Tetragonal Fe6CuNi from first principles

This crystal was derived from Fe6PtNi (P4/mmm; itself made from Fe3Pt by substitution) by replacing Pt by Cu.

We optimised the atoms and lattice with plane-wave PBE in VASP, keeping the symmetry. For comparison we relaxed it with the machine-learned potential MACE-MPA-0.

Computing times, on virtual CPUs of a shared server
Method | k-points | One run
PBE (VASP) | 10×10×7 | 2.7 min on 4 CPUs
MACE-MPA-0 | n/a | under 1 s on 1 CPU
One run is the wall time to compute the 8-atom cell from scratch, at fixed geometry with those k-points, plus any analysis of its bands, orbitals and charges, which differs between methods.

The density of states is a broadened average over interpolated bands, and can be 20% or more from the value at the Fermi level itself. Bulk Fe6CuNi was computed with parallel spins. At its relaxed geometry under PBE, the lower of two antiparallel starts ends about 60 meV per magnetic atom higher, and no other order was tried.

The crystal is tetragonal (P4/mmm). Its primitive cell in JSON:
{"lattice_angstrom": [[3.9788, 0.0, 0.0], [0.0, 3.9788, 0.0], [0.0, 0.0, 5.9167]], "species": ["Fe", "Fe", "Fe", "Fe", "Fe", "Fe", "Ni", "Cu"], "fractional": [[0.0, 0.5, 0.247], [0.5, 0.5, 0.0], [0.5, 0.0, 0.247], [0.0, 0.5, 0.753], [0.5, 0.5, 0.5], [0.5, 0.0, 0.753], [0.0, 0.0, 0.0], [0.0, 0.0, 0.5]]}

Property | Method and value
Formation energy (eV/atom) | PBE gives 0.079, MACE-MPA-0 gives 0.079
Spin moment per atom (μB) | PBE gives 2.00
Volume per atom (Å³) | PBE gives 11.71, MACE-MPA-0 gives 11.85
Bulk modulus (GPa) | MACE-MPA-0 gives 171
Density of states at E_F (states/eV per atom) | PBE gives 0.93

It has no band gap in PBE, and the states at the Fermi level are mainly Fe d. LDA in the program GPAW has no result, as it didn't converge within the allowed steps.

At 0 K, MACE-MPA-0 finds it unstable, with imaginary vibration in a supercell of 64 atoms (down to 50i cm⁻¹). In PBE it is unstable against its elements.